Relaxed structures: TiWAl

A uniaxial stress strained TiWAl along [010]. Positive strain is tensile. Indices refer to the conventional cell of the ordered crystal (Fmm2). On the tetragonal axes of the simpler crystal in which Ti and W aren't told apart, [010] is of the type <110>. The atoms and the rest of the lattice relaxed, so that the only stress is the imposed one.

TiWAl (Fmm2), -0.8% uniaxial strain along [010], relaxed in PBEsol (VASP):
{"group": "Fmm2", "cell": {"a": 4.615, "b": 13.852, "c": 8.775}, "sites": [["Al", "4a", 0, 0, 0.1073], ["Al", "8c", 0, 0.1676, 0.6146], ["Ti", "4a", 0, 0, 0.7777], ["Ti", "8c", 0, 0.1696, 0.9401], ["W", "4a", 0, 0, 0.4334], ["W", "8c", 0, 0.1627, 0.2861]]}

TiWAl (Fmm2), -1.6% uniaxial strain along [010], relaxed in PBEsol (VASP):
{"group": "Fmm2", "cell": {"a": 4.62, "b": 13.74, "c": 8.804}, "sites": [["Al", "4a", 0, 0, 0.1077], ["Al", "8c", 0, 0.1676, 0.6145], ["Ti", "4a", 0, 0, 0.778], ["Ti", "8c", 0, 0.1694, 0.9398], ["W", "4a", 0, 0, 0.4336], ["W", "8c", 0, 0.163, 0.2861]]}

TiWAl (Fmm2), -2.4% uniaxial strain along [010], relaxed in PBEsol (VASP):
{"group": "Fmm2", "cell": {"a": 4.626, "b": 13.628, "c": 8.834}, "sites": [["Al", "4a", 0, 0, 0.108], ["Al", "8c", 0, 0.1676, 0.6144], ["Ti", "4a", 0, 0, 0.7782], ["Ti", "8c", 0, 0.1692, 0.9395], ["W", "4a", 0, 0, 0.4339], ["W", "8c", 0, 0.1632, 0.2861]]}

TiWAl (Fmm2), -2.4% uniaxial strain along [010], other dimensions held, relaxed in PBEsol (VASP):
{"group": "Fmm2", "cell": {"a": 4.61, "b": 13.628, "c": 8.749}, "sites": [["Al", "4a", 0, 0, 0.108], ["Al", "8c", 0, 0.1676, 0.6142], ["Ti", "4a", 0, 0, 0.7776], ["Ti", "8c", 0, 0.169, 0.9402], ["W", "4a", 0, 0, 0.4346], ["W", "8c", 0, 0.1634, 0.2855]]}
